Relaxed structures: V5S8

In V5S8, a fraction x of the V atoms was replaced by Ta. Every composition used one cell of 13 atoms with 5 of these sites, and the atoms and the lattice relaxed.

TaV4S8 (C2/m), spin-polarized, relaxed in PBEsol (VASP) (doubtful: it relaxed to a cell whose proportions differ from the given one's by over 8%):
{"group": "C2/m", "cell": {"a": 11.214, "b": 6.628, "c": 7.855, "beta": 134.03}, "sites": [["S", "4i", 0.0157, 0, 0.3249], ["S", "4i", 0.0602, 0.5, 0.3343], ["S", "8j", 0.214, 0.2586, 0.1785], ["Ta", "2a", 0, 0, 0], ["V", "4h", 0, 0.2995, 0.5], ["V", "4i", 0.2206, 0.5, 0.9458]]}

Ta3V2S8 (C2/m), spin-polarized, relaxed in PBEsol (VASP) (doubtful: the result may have an error that comes from the set-up or the analysis):
{"group": "C2/m", "cell": {"a": 11.237, "b": 6.88, "c": 8.009, "beta": 133.78}, "sites": [["S", "4i", 0.0178, 0, 0.3207], ["S", "4i", 0.0672, 0.5, 0.3328], ["S", "8j", 0.2054, 0.2589, 0.1615], ["Ta", "2a", 0, 0, 0], ["Ta", "4h", 0, 0.2944, 0.5], ["V", "4i", 0.2178, 0.5, 0.9405]]}

Ta4VS8 (Cm), spin-polarized, relaxed in PBEsol (VASP) (doubtful: the result may have an error that comes from the set-up or the analysis):
{"group": "Cm", "cell": {"a": 11.561, "b": 6.825, "c": 8.073, "beta": 134.18}, "sites": [["S", "2a", 0.0238, 0, 0.3263], ["S", "2a", 0.0602, 0.5, 0.3235], ["S", "2a", 0.4332, 0, 0.6669], ["S", "2a", 0.487, 0.5, 0.6814], ["S", "4b", 0.2059, 0.2494, 0.1726], ["S", "4b", 0.2936, 0.2399, 0.8313], ["Ta", "2a", 0.2226, 0.5, 0.958], ["Ta", "2a", 0.4963, 0.5, 0.993], ["Ta", "4b", 0.4987, 0.2051, 0.4952], ["V", "2a", 0.2805, 0, 0.0528]]}

Ta5S8 (C2/m), unstable to distortion according to a learned potential, relaxed in r2SCAN (VASP):
{"group": "C2/m", "cell": {"a": 11.693, "b": 6.973, "c": 8.195, "beta": 133.85}, "sites": [["S", "4i", 0.0153, 0, 0.3191], ["S", "4i", 0.068, 0.5, 0.3351], ["S", "8j", 0.2063, 0.2533, 0.1728], ["Ta", "2a", 0, 0, 0], ["Ta", "4h", 0, 0.3003, 0.5], ["Ta", "4i", 0.2165, 0.5, 0.9458]]}

Ta5S8 (C2/m), unstable to distortion according to a learned potential, relaxed in PBEsol (VASP) (doubtful: the result may have an error that comes from the set-up or the analysis):
{"group": "C2/m", "cell": {"a": 11.648, "b": 6.85, "c": 8.106, "beta": 134.09}, "sites": [["S", "4i", 0.0194, 0, 0.7145], ["S", "4i", 0.0672, 0.5, 0.8017], ["S", "8j", 0.2057, 0.2545, 0.2358], ["Ta", "2a", 0, 0, 0], ["Ta", "4h", 0, 0.2959, 0.5], ["Ta", "4i", 0.2204, 0.5, 0.487]]}
